NaLaZr2O6 (Pmma)

NaLaZr2O6 was derived from NaLaZr2O6 (Imm2) by rearranging the Na and La atoms into a pattern of space group Pmma.

Method
VASP relaxed the cell in r2SCAN, with PBE PAW potentials (O, Na_pv, Zr_sv, La), a 520 eV cutoff, Gaussian smearing of 0.02 eV. A copy was also relaxed with PBE (VASP) and the machine-learned potential MACE-MPA-0.

Computing times, on virtual CPUs of a shared server
Method | k-points | One run
r2SCAN (VASP) | 4×4×3 | 4.3 min on 6 CPUs
PBE (VASP) | 4×4×3 | 5.1 min on 2 CPUs
MACE-MPA-0 | n/a | under 1 s on 1 CPU
One run is the wall time to compute the 20-atom cell from scratch, at fixed geometry with those k-points, plus any analysis of its bands, orbitals and charges, which differs between methods.

A machine-learned potential finds that this structure, once disturbed, distorts and gains at least 8 meV per atom. In r2SCAN, the valence edge lies off the points of symmetry and was only roughly located, which at times puts the hole mass 10% or more off.

Structure
{"space_group": "Pmma (No. 51)", "abc_angstrom": [8.088, 5.807, 5.775], "angles": [90, 90, 90], "sites": [["O", "8l", 0.0538, 0.2633, 0.2373], ["O", "2e", 0.75, 0, 0.0977], ["O", "2f", 0.25, 0.5, 0.5992], ["Na", "2e", 0.25, 0, 0.4782], ["La", "2f", 0.25, 0.5, 0.0098], ["Zr", "2d", 0, 0.5, 0.5], ["Zr", "2a", 0, 0, 0]]}

Properties
Band gap (eV): r2SCAN gives 4.14, PBE gives 3.55
Formation energy (eV/atom): r2SCAN gives −3.524, PBE gives −3.215, MACE-MPA-0 gives −3.295
Volume per atom (Å³): r2SCAN gives 13.56, PBE gives 13.78, MACE-MPA-0 gives 13.93
Harmonic-mean hole mass (m_e): r2SCAN gives 1.85, PBE gives 1.87

In r2SCAN the gap is nearly direct in this ordered cell; the valence edge is mainly O p; the conduction edge is mainly Zr d and La f.

Stability
At 0 K, MACE-MPA-0 finds it unstable, with imaginary vibration at the zone centre (down to 85i cm⁻¹). In r2SCAN another ordering, of space group Pmma, lies 17 meV/atom lower.